Relaxed structures: Y6Te3Se2

One point defect at a time was put into Y6Te3Se2: Se vacancy; Y vacancy (next to 3 Se and 3 Te). The perfect cell has 33 atoms. Its lattice was held, and the atoms relaxed.

Y6Te3Se2 (C2/m), relaxed in r2SCAN:
{"group": "C2/m", "cell": {"a": 7.187, "b": 4.15, "c": 20.947, "beta": 96.57}, "sites": [["Se", "4i", 0.0489, 0.5, 0.647], ["Te", "2a", 0, 0, 0], ["Te", "4i", 0.2278, 0.5, 0.1833], ["Y", "4i", 0.093, 0, 0.2787], ["Y", "4i", 0.1373, 0.5, 0.9118], ["Y", "4i", 0.1893, 0, 0.5681]]}

Y6Te3Se2 (C2/m), relaxed in PBEsol:
{"group": "C2/m", "cell": {"a": 7.069, "b": 4.082, "c": 20.753, "beta": 96.52}, "sites": [["Se", "4i", 0.0484, 0.5, 0.6455], ["Te", "2a", 0, 0, 0], ["Te", "4i", 0.228, 0.5, 0.1839], ["Y", "4i", 0.0931, 0, 0.2792], ["Y", "4i", 0.1371, 0.5, 0.9113], ["Y", "4i", 0.1893, 0, 0.5681]]}

Y6Te3Se2 (C2/m), relaxed in r2SCAN+rVV10:
{"group": "C2/m", "cell": {"a": 7.154, "b": 4.13, "c": 20.882, "beta": 96.56}, "sites": [["Se", "4i", 0.0489, 0.5, 0.6469], ["Te", "2a", 0, 0, 0], ["Te", "4i", 0.2278, 0.5, 0.1833], ["Y", "4i", 0.0929, 0, 0.2785], ["Y", "4i", 0.1372, 0.5, 0.9117], ["Y", "4i", 0.1893, 0, 0.568]]}

A neutral Se vacancy in Y6Te3Se2 (C2/m), 33-atom cell, relaxed in r2SCAN:
32
Lattice="-6.2244 3.5936 0 0 7.1873 0 -2.0748 -1.1979 -20.8094" pbc="T T T"
Te -2.076 -1.187 -20.782
Te -4.14 2.389 -20.782
Te -6.231 5.986 -20.78
Y -2.071 1.2 -18.896
Y -4.149 4.789 -18.901
Y -6.226 8.387 -18.901
Te -4.163 7.18 -16.952
Te -6.208 3.586 -16.945
Te -2.073 3.612 -16.945
Y -4.124 2.379 -14.948
Y -6.239 5.981 -14.947
Y -2.076 6.02 -14.948
Se -4.145 4.786 -13.456
Se -6.227 8.392 -13.456
Y -2.069 3.522 -11.899
Y -6.284 3.635 -11.899
Y -4.104 7.214 -11.898
Y -4.16 2.401 -9.045
Y -6.219 5.992 -9.04
Y -2.075 5.978 -9.045
Se -2.079 1.196 -7.402
Se -4.15 4.791 -7.379
Se -6.225 8.385 -7.379
Y -6.23 3.597 -5.831
Y -2.075 3.587 -5.831
Y -4.147 7.189 -5.829
Te -4.152 2.397 -3.834
Te -6.224 5.989 -3.816
Te -2.074 5.987 -3.834
Y -2.095 1.186 -1.847
Y -4.13 4.782 -1.844
Y -6.223 8.406 -1.844

A neutral Se vacancy in Y6Te3Se2 (C2/m), 33-atom cell, relaxed in PBEsol:
32
Lattice="-6.1223 3.5347 0 0 7.0695 0 -2.0408 -1.1782 -20.6188" pbc="T T T"
Te -2.042 -1.166 -20.588
Te -4.072 2.349 -20.588
Te -6.129 5.887 -20.587
Y -2.037 1.181 -18.707
Y -4.081 4.711 -18.717
Y -6.124 8.249 -18.717
Te -6.107 3.527 -16.772
Te -2.04 3.552 -16.772
Te -4.094 7.062 -16.776
Y -4.075 2.352 -14.811
Y -6.124 5.89 -14.812
Y -2.041 5.899 -14.811
Se -4.08 4.711 -13.295
Se -6.123 8.251 -13.295
Y -2.038 3.449 -11.786
Y -6.195 3.58 -11.786
Y -4.017 7.107 -11.784
Y -4.093 2.362 -8.962
Y -6.115 5.895 -8.958
Y -2.041 5.879 -8.962
Se -2.044 1.177 -7.365
Se -4.081 4.712 -7.343
Se -6.123 8.249 -7.343
Y -6.127 3.538 -5.788
Y -2.04 3.529 -5.788
Y -4.079 7.071 -5.787
Te -4.084 2.358 -3.811
Te -6.121 5.892 -3.795
Te -2.041 5.888 -3.811
Y -2.059 1.168 -1.84
Y -4.064 4.704 -1.834
Y -6.122 8.267 -1.834

A neutral Se vacancy in Y6Te3Se2 (C2/m), 33-atom cell, relaxed in r2SCAN+rVV10:
32
Lattice="-6.1955 3.577 0 0 7.1539 0 -2.0652 -1.1923 -20.7454" pbc="T T T"
Te -2.066 -1.18 -20.717
Te -4.12 2.378 -20.717
Te -6.203 5.958 -20.716
Y -2.062 1.194 -18.832
Y -4.129 4.767 -18.843
Y -6.197 8.348 -18.843
Te -6.176 3.568 -16.892
Te -2.063 3.598 -16.892
Te -4.146 7.145 -16.898
Y -4.101 2.366 -14.906
Y -6.214 5.951 -14.905
Y -2.067 5.996 -14.906
Se -4.126 4.764 -13.414
Se -6.198 8.353 -13.414
Y -2.059 3.502 -11.861
Y -6.258 3.62 -11.861
Y -4.082 7.182 -11.859
Y -4.141 2.39 -9.019
Y -6.19 5.965 -9.014
Y -2.066 5.95 -9.019
Se -2.069 1.19 -7.38
Se -4.13 4.769 -7.358
Se -6.196 8.347 -7.358
Y -6.201 3.58 -5.808
Y -2.065 3.571 -5.808
Y -4.128 7.155 -5.807
Te -4.132 2.386 -3.822
Te -6.195 5.962 -3.805
Te -2.065 5.959 -3.822
Y -2.084 1.181 -1.844
Y -4.112 4.76 -1.84
Y -6.194 8.366 -1.84

A neutral Y vacancy (next to 3 Se and 3 Te) in Y6Te3Se2 (C2/m), 33-atom cell, relaxed in r2SCAN:
32
Lattice="-6.2244 3.5936 0 0 7.1873 0 -2.0748 -1.1979 -20.8094" pbc="T T T"
Te -4.15 2.393 -20.78
Te -6.227 5.991 -20.78
Te -2.072 5.991 -20.775
Y -2.075 1.199 -18.899
Y -4.15 4.791 -18.898
Y -6.224 8.384 -18.899
Te -6.266 3.57 -16.992
Te -2.075 3.643 -16.991
Te -4.108 7.162 -16.991
Y -4.149 2.396 -15.069
Y -6.224 5.989 -15.069
Se -2.074 1.238 -13.519
Se -4.185 4.771 -13.519
Se -6.189 8.365 -13.519
Y -6.267 3.569 -11.841
Y -2.075 3.643 -11.842
Y -4.107 7.163 -11.842
Y -4.148 2.395 -8.98
Y -6.224 5.992 -8.98
Y -2.076 5.989 -9.006
Se -2.073 1.194 -7.347
Se -4.15 4.791 -7.347
Se -6.227 8.389 -7.347
Y -6.224 3.594 -5.795
Y -2.075 3.593 -5.805
Y -4.15 7.187 -5.805
Te -4.144 2.392 -3.807
Te -6.225 5.996 -3.807
Te -2.081 5.986 -3.816
Y -2.062 1.181 -1.834
Y -4.154 4.789 -1.834
Y -6.233 8.405 -1.834

A neutral Y vacancy (next to 3 Se and 3 Te) in Y6Te3Se2 (C2/m), 33-atom cell, relaxed in PBEsol:
32
Lattice="-6.1223 3.5347 0 0 7.0695 0 -2.0408 -1.1782 -20.6188" pbc="T T T"
Te -4.082 2.355 -20.581
Te -6.124 5.892 -20.581
Te -2.039 5.892 -20.554
Y -2.041 1.206 -18.692
Y -4.105 4.699 -18.692
Y -6.098 8.233 -18.692
Te -6.196 3.492 -16.795
Te -2.041 3.622 -16.794
Te -4.006 7.026 -16.794
Y -4.081 2.357 -14.918
Y -6.122 5.891 -14.918
Se -2.041 1.164 -13.398
Se -4.07 4.72 -13.398
Se -6.134 8.255 -13.398
Y -6.129 3.531 -11.757
Y -2.041 3.543 -11.759
Y -4.075 7.066 -11.759
Y -4.079 2.355 -8.91
Y -6.122 5.894 -8.91
Y -2.043 5.89 -8.937
Se -2.039 1.173 -7.317
Se -4.081 4.713 -7.317
Se -6.126 8.252 -7.317
Y -6.122 3.535 -5.752
Y -2.041 3.534 -5.762
Y -4.082 7.069 -5.762
Te -4.076 2.353 -3.783
Te -6.123 5.898 -3.783
Te -2.047 5.888 -3.788
Y -2.03 1.167 -1.82
Y -4.088 4.709 -1.82
Y -6.127 8.263 -1.82

A neutral Y vacancy (next to 3 Se and 3 Te) in Y6Te3Se2 (C2/m), 33-atom cell, relaxed in r2SCAN+rVV10:
32
Lattice="-6.1955 3.577 0 0 7.1539 0 -2.0652 -1.1923 -20.7454" pbc="T T T"
Te -4.13 2.383 -20.715
Te -6.197 5.963 -20.715
Te -2.063 5.963 -20.699
Y -2.066 1.204 -18.832
Y -4.14 4.764 -18.832
Y -6.185 8.34 -18.832
Te -6.251 3.545 -16.928
Te -2.065 3.642 -16.927
Te -4.074 7.121 -16.927
Y -4.13 2.385 -15.027
Y -6.195 5.962 -15.027
Se -2.065 1.212 -13.489
Se -4.148 4.759 -13.489
Se -6.178 8.336 -13.489
Y -6.225 3.56 -11.812
Y -2.065 3.611 -11.813
Y -4.101 7.137 -11.813
Y -4.129 2.384 -8.959
Y -6.195 5.963 -8.959
Y -2.067 5.961 -8.983
Se -2.063 1.188 -7.328
Se -4.13 4.769 -7.328
Se -6.198 8.35 -7.328
Y -6.195 3.577 -5.773
Y -2.066 3.576 -5.782
Y -4.131 7.154 -5.782
Te -4.124 2.381 -3.794
Te -6.196 5.969 -3.794
Te -2.072 5.958 -3.802
Y -2.051 1.176 -1.828
Y -4.138 4.765 -1.829
Y -6.202 8.367 -1.828
